Relaxed structures: Au2CuSn3

Biaxial strain was applied to Au2CuSn3 in the (0001) plane. Positive strain is tensile. The atoms and the rest of the lattice relaxed, so that the only stress is the imposed one.

Au2CuSn3 (P63/mcm), +1% biaxial strain in the (0001) plane, relaxed in PBEsol (VASP):
{"group": "P6_3/mcm", "cell": {"a": 7.439, "c": 5.361}, "sites": [["Au", "4d", "1/3", "2/3", 0], ["Cu", "2b", 0, 0, 0], ["Sn", "6g", 0, 0.3142, 0.25]]}

Au2CuSn3 (P63/mcm), +2% biaxial strain in the (0001) plane, relaxed in PBEsol (VASP):
{"group": "P6_3/mcm", "cell": {"a": 7.513, "c": 5.333}, "sites": [["Au", "4d", "1/3", "2/3", 0], ["Cu", "2b", 0, 0, 0], ["Sn", "6g", 0, 0.314, 0.25]]}

Au2CuSn3 (P63/mcm), +3% biaxial strain in the (0001) plane, relaxed in PBEsol (VASP) (doubtful):
{"group": "P6_3/mcm", "cell": {"a": 7.587, "c": 5.308}, "sites": [["Au", "4d", "1/3", "2/3", 0], ["Cu", "2b", 0, 0, 0], ["Sn", "6g", 0, 0.3138, 0.25]]}

Au2CuSn3 (P63/mcm), +3% biaxial strain in the (0001) plane, other dimensions held, relaxed in PBEsol (VASP):
{"group": "P6_3/mcm", "cell": {"a": 7.587, "c": 5.393}, "sites": [["Au", "4d", "1/3", "2/3", 0], ["Cu", "2b", 0, 0, 0], ["Sn", "6g", 0, 0.3144, 0.25]]}
